Relaxed structures: CuIn6Sb2

In CuIn6Sb2, every In atom was replaced by Al, Pd, Ag or Sn. Each began in the structure of CuIn6Sb2, and the atoms and the lattice relaxed within its symmetry.

CuIn6Sb2 (P-62m), relaxed in PBEsol (GPAW):
{"group": "P-62m", "cell": {"a": 7.8, "c": 4.169}, "sites": [["Cu", "1a", 0, 0, 0], ["In", "3f", 0, 0.6244, 0], ["In", "3g", 0, 0.2376, 0.5], ["Sb", "2d", "1/3", "2/3", 0.5]]}

CuIn6Sb2 (P-62m), relaxed in SG4 (VASP):
{"group": "P-62m", "cell": {"a": 7.812, "c": 4.153}, "sites": [["Cu", "1a", 0, 0, 0], ["In", "3f", 0, 0.6225, 0], ["In", "3g", 0, 0.2379, 0.5], ["Sb", "2d", "1/3", "2/3", 0.5]]}

CuAl6Sb2 (P-62m), unstable to distortion according to a learned potential, relaxed in PBEsol (GPAW):
{"group": "P-62m", "cell": {"a": 7.113, "c": 3.928}, "sites": [["Al", "3f", 0, 0.6431, 0], ["Al", "3g", 0, 0.2274, 0.5], ["Cu", "1a", 0, 0, 0], ["Sb", "2d", "1/3", "2/3", 0.5]]}

CuAl6Sb2 (P-62m), unstable to distortion according to a learned potential, relaxed in SG4 (VASP):
{"group": "P-62m", "cell": {"a": 7.106, "c": 3.9}, "sites": [["Al", "3f", 0, 0.6425, 0], ["Al", "3g", 0, 0.2275, 0.5], ["Cu", "1a", 0, 0, 0], ["Sb", "2d", "1/3", "2/3", 0.5]]}

CuPd6Sb2 (P-62m), relaxed in PBEsol (GPAW):
{"group": "P-62m", "cell": {"a": 7.235, "c": 3.136}, "sites": [["Cu", "1a", 0, 0, 0], ["Pd", "3f", 0, 0.6269, 0], ["Pd", "3g", 0, 0.2804, 0.5], ["Sb", "2d", "1/3", "2/3", 0.5]]}

CuPd6Sb2 (P-62m), relaxed in SG4 (VASP):
{"group": "P-62m", "cell": {"a": 7.261, "c": 3.092}, "sites": [["Cu", "1a", 0, 0, 0], ["Pd", "3f", 0, 0.6275, 0], ["Pd", "3g", 0, 0.2823, 0.5], ["Sb", "2d", "1/3", "2/3", 0.5]]}

CuAg6Sb2 (P-62m), unstable to distortion according to a learned potential, relaxed in PBEsol (GPAW):
{"group": "P-62m", "cell": {"a": 7.088, "c": 3.901}, "sites": [["Ag", "3f", 0, 0.6191, 0], ["Ag", "3g", 0, 0.2386, 0.5], ["Cu", "1a", 0, 0, 0], ["Sb", "2d", "1/3", "2/3", 0.5]]}

CuAg6Sb2 (P-62m), unstable to distortion according to a learned potential, relaxed in SG4 (VASP):
{"group": "P-62m", "cell": {"a": 7.093, "c": 3.883}, "sites": [["Ag", "3f", 0, 0.6178, 0], ["Ag", "3g", 0, 0.2392, 0.5], ["Cu", "1a", 0, 0, 0], ["Sb", "2d", "1/3", "2/3", 0.5]]}

CuSn6Sb2 (P-62m), relaxed in PBEsol (GPAW):
{"group": "P-62m", "cell": {"a": 7.982, "c": 4.11}, "sites": [["Cu", "1a", 0, 0, 0], ["Sb", "2d", "1/3", "2/3", 0.5], ["Sn", "3f", 0, 0.6282, 0], ["Sn", "3g", 0, 0.2359, 0.5]]}

CuSn6Sb2 (P-62m), relaxed in SG4 (VASP):
{"group": "P-62m", "cell": {"a": 7.976, "c": 4.077}, "sites": [["Cu", "1a", 0, 0, 0], ["Sb", "2d", "1/3", "2/3", 0.5], ["Sn", "3f", 0, 0.626, 0], ["Sn", "3g", 0, 0.2368, 0.5]]}

CuSn6Sb2 (P-62m), held on the lattice of CuIn6Sb2, relaxed in r2SCAN (VASP):
{"group": "P-62m", "cell": {"a": 7.85, "c": 4.302}, "sites": [["Cu", "1a", 0, 0, 0], ["Sb", "2d", "1/3", "2/3", 0.5], ["Sn", "3f", 0, 0.6325, 0], ["Sn", "3g", 0, 0.2348, 0.5]]}

CuSn6Sb2 (P-62m), held on the lattice of CuIn6Sb2, relaxed in PBEsol (GPAW):
{"group": "P-62m", "cell": {"a": 7.801, "c": 4.17}, "sites": [["Cu", "1a", 0, 0, 0], ["Sb", "2d", "1/3", "2/3", 0.5], ["Sn", "3f", 0, 0.626, 0], ["Sn", "3g", 0, 0.2362, 0.5]]}

CuSn6Sb2 (P-62m), held on the lattice of CuIn6Sb2, relaxed in SG4 (VASP):
{"group": "P-62m", "cell": {"a": 7.812, "c": 4.153}, "sites": [["Cu", "1a", 0, 0, 0], ["Sb", "2d", "1/3", "2/3", 0.5], ["Sn", "3f", 0, 0.624, 0], ["Sn", "3g", 0, 0.2367, 0.5]]}
